BaZnIn (P63/mmc)

BaZnIn was modelled from BaZnIn (C2/m) by relaxing it anew from a structure of space group P63/mmc.

How was it computed?
Structure relaxed by r2SCAN in the program VASP. Also run on that structure: MS-PBEl (VASP). Relaxed separately: PBEsol (Quantum ESPRESSO) and the machine-learned potential PET-OMAD-S.

Computing times, on virtual CPUs of a shared Intel Xeon server
Method | k-points | One run
r2SCAN (VASP) | 7×7×2 | not given
r2SCAN (GPAW) | 7×7×2 | 4.8 min on 8 CPUs
PBEsol (Quantum ESPRESSO) | 7×7×2 | not given
MS-PBEl (VASP) | 7×7×2 | not given
PET-OMAD-S | n/a | under 1 s on 1 CPU
One run is the wall time to compute the 12-atom cell from scratch, at fixed geometry with those k-points, plus any analysis of its bands, orbitals and charges, which differs between methods.

A machine-learned potential finds that this structure, once disturbed, distorts and gains at least 30 meV per atom. MS-PBEl is a meta-GGA “made simple”, meant for molecules on metals. The density of states is a broadened average over interpolated bands, and can be 20% or more from the value at the Fermi level itself.

Where are the atoms?
data_BaZnIn
_symmetry_space_group_name_H-M 'P63/mmc'
_symmetry_Int_Tables_number 194
_cell_length_a 5
_cell_length_b 5
_cell_length_c 17.156
_cell_angle_alpha 90
_cell_angle_beta 90
_cell_angle_gamma 120
loop_
_atom_site_label
_atom_site_fract_x
_atom_site_fract_y
_atom_site_fract_z
Zn1 0.3333 0.6667 0.1254
In1 0.6667 0.3333 0.1337
Ba1 0 0 0
Ba2 0 0 0.25

What does the calculation predict?
Property | Method and value
Formation energy (eV/atom) | r2SCAN gives −0.407, PBEsol gives −0.312, PET-OMAD-S gives −0.309
Volume per atom (Å³) | r2SCAN gives 30.95, PBEsol gives 29.18, PET-OMAD-S gives 29.39
Bulk modulus (GPa) | PET-OMAD-S gives 32
Density of states within 0.4 eV of E_F (states/eV per atom) | r2SCAN gives 0.50, PBEsol gives 0.59, MS-PBEl gives 0.59

It has no band gap in r2SCAN, and the states at the Fermi level are mainly In p and Zn p.

What is known of its stability?
At 0 K, PET-OMAD-S finds no imaginary vibration in a supercell of 48 atoms. In r2SCAN another structure, of space group C2/m, lies 6 meV/atom lower.